Relaxed structures: Fe7Ru

Hydrostatic pressure was applied to Fe7Ru. The atoms and the lattice relaxed at each pressure.

Fe7Ru (P-6m2), relaxed in PBEsol (our DFT code):
{"group": "P-6m2", "cell": {"a": 4.944, "c": 3.895}, "sites": [["Fe", "1d", "1/3", "2/3", 0.5], ["Fe", "3j", 0.0022, 0.5011, 0], ["Fe", "3k", 0.3454, 0.1727, 0.5], ["Ru", "1a", 0, 0, 0]]}

Fe7Ru (P-6m2), relaxed in rev-vdW-DF2 (VASP):
{"group": "P-6m2", "cell": {"a": 4.977, "c": 3.917}, "sites": [["Fe", "1d", "1/3", "2/3", 0.5], ["Fe", "3j", 0.0026, 0.5013, 0], ["Fe", "3k", 0.3459, 0.1729, 0.5], ["Ru", "1a", 0, 0, 0]]}

Fe7Ru (P-6m2), relaxed in SCAN (VASP):
{"group": "P-6m2", "cell": {"a": 4.942, "c": 3.884}, "sites": [["Fe", "1d", "1/3", "2/3", 0.5], ["Fe", "3j", 0.0037, 0.5019, 0], ["Fe", "3k", 0.3463, 0.1732, 0.5], ["Ru", "1a", 0, 0, 0]]}

Fe7Ru (P-6m2), relaxed in optB88-vdW (SIESTA):
{"group": "P-6m2", "cell": {"a": 5.008, "c": 3.947}, "sites": [["Fe", "1d", "1/3", "2/3", 0.5], ["Fe", "3j", 0.0023, 0.5011, 0], ["Fe", "3k", 0.3468, 0.1734, 0.5], ["Ru", "1a", 0, 0, 0]]}

Fe7Ru (P-6m2), at 4 GPa, relaxed in rev-vdW-DF2 (VASP) (doubtful):
{"group": "P-6m2", "cell": {"a": 4.955, "c": 3.902}, "sites": [["Fe", "1d", "1/3", "2/3", 0.5], ["Fe", "3j", 0.0025, 0.5013, 0], ["Fe", "3k", 0.3458, 0.1729, 0.5], ["Ru", "1a", 0, 0, 0]]}

Fe7Ru (P-6m2), at 4 GPa, relaxed in SCAN (VASP) (doubtful):
{"group": "P-6m2", "cell": {"a": 4.923, "c": 3.869}, "sites": [["Fe", "1d", "1/3", "2/3", 0.5], ["Fe", "3j", 0.0035, 0.5017, 0], ["Fe", "3k", 0.3463, 0.1731, 0.5], ["Ru", "1a", 0, 0, 0]]}

Fe7Ru (P-6m2), at 4 GPa, relaxed in optB88-vdW (SIESTA) (doubtful):
{"group": "P-6m2", "cell": {"a": 4.989, "c": 3.937}, "sites": [["Fe", "1d", "1/3", "2/3", 0.5], ["Fe", "3j", 0.0026, 0.5013, 0], ["Fe", "3k", 0.3464, 0.1732, 0.5], ["Ru", "1a", 0, 0, 0]]}

Fe7Ru (P-6m2), at 8 GPa, relaxed in r2SCAN (our DFT code) (doubtful):
{"group": "P-6m2", "cell": {"a": 4.917, "c": 3.872}, "sites": [["Fe", "1d", "1/3", "2/3", 0.5], ["Fe", "3j", 0.0024, 0.5012, 0], ["Fe", "3k", 0.346, 0.173, 0.5], ["Ru", "1a", 0, 0, 0]]}

Fe7Ru (P-6m2), at 8 GPa, relaxed in PBEsol (our DFT code) (doubtful):
{"group": "P-6m2", "cell": {"a": 4.905, "c": 3.866}, "sites": [["Fe", "1d", "1/3", "2/3", 0.5], ["Fe", "3j", 0.0021, 0.501, 0], ["Fe", "3k", 0.3453, 0.1726, 0.5], ["Ru", "1a", 0, 0, 0]]}

Fe7Ru (P-6m2), at 8 GPa, relaxed in rev-vdW-DF2 (VASP) (doubtful):
{"group": "P-6m2", "cell": {"a": 4.935, "c": 3.887}, "sites": [["Fe", "1d", "1/3", "2/3", 0.5], ["Fe", "3j", 0.0025, 0.5012, 0], ["Fe", "3k", 0.3456, 0.1728, 0.5], ["Ru", "1a", 0, 0, 0]]}

Fe7Ru (P-6m2), at 8 GPa, relaxed in SCAN (VASP) (doubtful):
{"group": "P-6m2", "cell": {"a": 4.905, "c": 3.855}, "sites": [["Fe", "1d", "1/3", "2/3", 0.5], ["Fe", "3j", 0.0033, 0.5017, 0], ["Fe", "3k", 0.3463, 0.1732, 0.5], ["Ru", "1a", 0, 0, 0]]}

Fe7Ru (P-6m2), at 8 GPa, relaxed in optB88-vdW (SIESTA) (doubtful):
{"group": "P-6m2", "cell": {"a": 4.963, "c": 3.91}, "sites": [["Fe", "1d", "1/3", "2/3", 0.5], ["Fe", "3j", 0.0004, 0.5002, 0], ["Fe", "3k", 0.3466, 0.1733, 0.5], ["Ru", "1a", 0, 0, 0]]}

Fe7Ru (P-6m2), at 16 GPa, relaxed in r2SCAN (our DFT code):
{"group": "P-6m2", "cell": {"a": 4.881, "c": 3.846}, "sites": [["Fe", "1d", "1/3", "2/3", 0.5], ["Fe", "3j", 0.0023, 0.5011, 0], ["Fe", "3k", 0.3458, 0.1729, 0.5], ["Ru", "1a", 0, 0, 0]]}

Fe7Ru (P-6m2), at 16 GPa, relaxed in PBEsol (our DFT code):
{"group": "P-6m2", "cell": {"a": 4.869, "c": 3.841}, "sites": [["Fe", "1d", "1/3", "2/3", 0.5], ["Fe", "3j", 0.002, 0.501, 0], ["Fe", "3k", 0.3451, 0.1726, 0.5], ["Ru", "1a", 0, 0, 0]]}

Fe7Ru (P-6m2), at 16 GPa, relaxed in rev-vdW-DF2 (VASP):
{"group": "P-6m2", "cell": {"a": 4.898, "c": 3.86}, "sites": [["Fe", "1d", "1/3", "2/3", 0.5], ["Fe", "3j", 0.0024, 0.5012, 0], ["Fe", "3k", 0.3455, 0.1727, 0.5], ["Ru", "1a", 0, 0, 0]]}

Fe7Ru (P-6m2), at 16 GPa, relaxed in SCAN (VASP):
{"group": "P-6m2", "cell": {"a": 4.87, "c": 3.829}, "sites": [["Fe", "1d", "1/3", "2/3", 0.5], ["Fe", "3j", 0.003, 0.5015, 0], ["Fe", "3k", 0.3462, 0.1731, 0.5], ["Ru", "1a", 0, 0, 0]]}

Fe7Ru (P-6m2), at 16 GPa, relaxed in optB88-vdW (SIESTA):
{"group": "P-6m2", "cell": {"a": 4.928, "c": 3.884}, "sites": [["Fe", "1d", "1/3", "2/3", 0.5], ["Fe", "3j", 0.0024, 0.5012, 0], ["Fe", "3k", 0.3462, 0.1731, 0.5], ["Ru", "1a", 0, 0, 0]]}
